Relaxed structures: InGa2P2As

The amount of Si in InGa2P2As was varied, by putting it in place of one P atom (next to 3 Ga and 1 In) in cells of 24 and 12 atoms. In each cell the atoms and the lattice relaxed.

Si substituting for P (next to 3 Ga and 1 In) in InGa2P2As (P3m1), 12.5% Si, relaxed in PBEsol (VASP):
{"group": "P3m1", "cell": {"a": 7.995, "c": 9.884}, "sites": [["As", "1b", "1/3", "2/3", 0.0869], ["As", "3d", 0.3367, 0.1683, 0.0845], ["Ga", "1b", "1/3", "2/3", 0.3351], ["Ga", "1c", "2/3", "1/3", 0.9936], ["Ga", "3d", 0.1669, 0.3337, 0.001], ["Ga", "3d", 0.3321, 0.166, 0.3341], ["In", "1a", 0, 0, 0.6624], ["In", "3d", 0.0024, 0.5012, 0.663], ["P", "1c", "2/3", "1/3", 0.7577], ["P", "3d", 0.1665, 0.3331, 0.7646], ["P", "3d", 0.5007, 0.0015, 0.4056], ["Si", "1a", 0, 0, 0.4059]]}

Si substituting for P (next to 3 Ga and 1 In) in InGa2P2As (P3m1), 25% Si, relaxed in PBEsol (VASP):
12
Lattice="3.9983 0 0 -1.9992 3.4627 0 0 0 19.9127" pbc="T T T"
As 0 2.308 0.781
Ga 0 2.308 3.235
Si 1.999 1.154 4.076
In 1.999 1.154 6.653
P 0 0 7.673
Ga 0 0 9.999
As 0 2.308 10.834
Ga 0 2.308 13.285
P 1.999 1.154 14.009
In 1.999 1.154 16.556
P 0 0 17.5
Ga 0 0 19.853
